Relaxed structures: SnGeSSe3

Biaxial strain was applied to SnGeSSe3 in the (001) plane. Positive strain is tensile. Indices refer to the conventional cell of the ordered crystal (Pm). On the hexagonal axes of the simpler crystal in which S and Se aren't told apart, (001) is of the type {0001}. The atoms and the rest of the lattice relaxed, so that the only stress is the imposed one.

SnGeSSe3 (Pm), +0.8% biaxial strain in the (001) plane, relaxed in PBE+D3(BJ) (GPAW):
{"group": "Pm", "cell": {"a": 6.408, "b": 3.714, "c": 11.671, "beta": 90.16}, "sites": [["Ge", "1a", 0.0037, 0, 0.5029], ["Ge", "1b", 0.4957, 0.5, 0.5019], ["S", "1b", 0.1693, 0.5, 0.1284], ["S", "1b", 0.1704, 0.5, 0.6168], ["Se", "1a", 0.3303, 0, 0.8611], ["Se", "1a", 0.3305, 0, 0.3755], ["Se", "1a", 0.6648, 0, 0.6291], ["Se", "1a", 0.6651, 0, 0.1415], ["Se", "1b", 0.8351, 0.5, 0.8625], ["Se", "1b", 0.8351, 0.5, 0.3772], ["Sn", "1a", 0.002, 0, 0.0034], ["Sn", "1b", 0.4979, 0.5, 0.9998]]}

SnGeSSe3 (Pm), +1.6% biaxial strain in the (001) plane, relaxed in PBE+D3(BJ) (GPAW):
{"group": "Pm", "cell": {"a": 6.459, "b": 3.743, "c": 11.528, "beta": 90.16}, "sites": [["Ge", "1a", 0.0037, 0, 0.5028], ["Ge", "1b", 0.4954, 0.5, 0.5019], ["S", "1b", 0.1692, 0.5, 0.1291], ["S", "1b", 0.1696, 0.5, 0.6173], ["Se", "1a", 0.3296, 0, 0.3747], ["Se", "1a", 0.3307, 0, 0.8603], ["Se", "1a", 0.6651, 0, 0.1426], ["Se", "1a", 0.6657, 0, 0.6298], ["Se", "1b", 0.835, 0.5, 0.8618], ["Se", "1b", 0.836, 0.5, 0.3764], ["Sn", "1a", 0.0022, 0, 0.0033], ["Sn", "1b", 0.4978, 0.5, 0]]}

SnGeSSe3 (Pm), +2.4% biaxial strain in the (001) plane, relaxed in PBE+D3(BJ) (GPAW):
{"group": "Pm", "cell": {"a": 6.51, "b": 3.773, "c": 11.377, "beta": 90.06}, "sites": [["Ge", "1a", 0.0035, 0, 0.5026], ["Ge", "1b", 0.4948, 0.5, 0.5018], ["S", "1b", 0.1686, 0.5, 0.6179], ["S", "1b", 0.169, 0.5, 0.1301], ["Se", "1a", 0.3289, 0, 0.3738], ["Se", "1a", 0.3315, 0, 0.8593], ["Se", "1a", 0.665, 0, 0.1439], ["Se", "1a", 0.6662, 0, 0.6306], ["Se", "1b", 0.8354, 0.5, 0.8609], ["Se", "1b", 0.8367, 0.5, 0.3756], ["Sn", "1a", 0.0025, 0, 0.0034], ["Sn", "1b", 0.4979, 0.5, 0.0002]]}

SnGeSSe3 (Pm), +2.4% biaxial strain in the (001) plane, other dimensions held, relaxed in PBE+D3(BJ) (GPAW):
{"group": "Pm", "cell": {"a": 6.51, "b": 3.773, "c": 11.797, "beta": 90.04}, "sites": [["Ge", "1a", 0.0038, 0, 0.5022], ["Ge", "1b", 0.4951, 0.5, 0.5026], ["S", "1b", 0.1685, 0.5, 0.1254], ["S", "1b", 0.17, 0.5, 0.6144], ["Se", "1a", 0.3315, 0, 0.3779], ["Se", "1a", 0.3316, 0, 0.8639], ["Se", "1a", 0.6645, 0, 0.6272], ["Se", "1a", 0.6653, 0, 0.1388], ["Se", "1b", 0.8346, 0.5, 0.8651], ["Se", "1b", 0.835, 0.5, 0.3795], ["Sn", "1a", 0.0022, 0, 0.0027], ["Sn", "1b", 0.4977, 0.5, 0.0003]]}
